Relaxed structures: HfZrO4

One point defect at a time was put into HfZrO4: Hf-on-Zr antisite; Hf vacancy. The perfect cell has 24 atoms. Its lattice was held, and the atoms relaxed.

HfZrO4 (P21/m), relaxed in PBEsol:
{"group": "P2_1/m", "cell": {"a": 6.286, "b": 3.576, "c": 6.288, "beta": 110.69}, "sites": [["Hf", "2e", 0.2504, 0.25, 0.4995], ["O", "2e", 0.0997, 0.75, 0.6486], ["O", "2e", 0.1505, 0.25, 0.1024], ["O", "2e", 0.3513, 0.75, 0.4017], ["O", "2e", 0.3989, 0.25, 0.8494], ["Zr", "2e", 0.2502, 0.75, 0.9994]]}

A neutral Hf-on-Zr antisite in HfZrO4 (P21/m), 24-atom cell, relaxed in PBEsol:
24
Lattice="-4.058 0 -5.887 0 7.1529 0 2.2301 -3.5765 -5.8768" pbc="T T T"
O -1.526 -0.894 -10.885
O -1.52 2.682 -10.879
O -2.222 0.893 -8.23
O -2.222 4.471 -8.23
O 0.492 -0.894 -7.937
O 0.488 2.682 -7.945
Hf -0.353 -2.683 -7.354
Hf -3.496 -0.894 -7.357
Hf -0.353 0.894 -7.354
Zr -3.5 2.682 -7.355
O -1.636 -0.894 -6.473
O -1.625 2.682 -6.466
O -0.201 0.884 -5.295
O -0.201 4.481 -5.295
Hf -1.472 -0.894 -4.413
Zr 1.669 0.895 -4.406
Hf -1.475 2.682 -4.41
Zr 1.669 4.47 -4.406
O -2.315 0.897 -3.819
O -2.315 4.468 -3.819
O 0.393 -0.894 -3.523
O 0.391 2.682 -3.536
O -0.303 0.885 -0.889
O -0.303 4.48 -0.889

A neutral Hf vacancy in HfZrO4 (P21/m), 24-atom cell, spin-polarized, relaxed in PBEsol:
23
Lattice="-4.058 0 -5.887 0 7.1529 0 2.2301 -3.5765 -5.8768" pbc="T T T"
O -1.36 -0.7 -10.973
O -1.36 2.488 -10.973
Zr -2.303 -2.682 -10.341
O -2.461 0.894 -8.284
O -2.403 4.471 -8.017
Zr -3.495 -0.892 -7.349
Hf -0.435 0.894 -7.295
Zr -3.495 2.681 -7.349
O -1.564 -0.645 -6.518
O -1.564 2.434 -6.518
O -0.488 4.471 -5.211
O -0.254 0.894 -5.035
Hf -1.478 -0.882 -4.424
Zr 1.662 0.894 -4.412
Hf -1.478 2.67 -4.424
O -2.528 0.894 -3.992
O 0.538 -1.118 -3.64
O 0.538 2.907 -3.64
O -2.306 4.471 -3.513
O -1.528 2.604 -2.227
O -1.528 6.338 -2.227
O -0.582 4.471 -0.952
O -0.23 0.894 -0.635
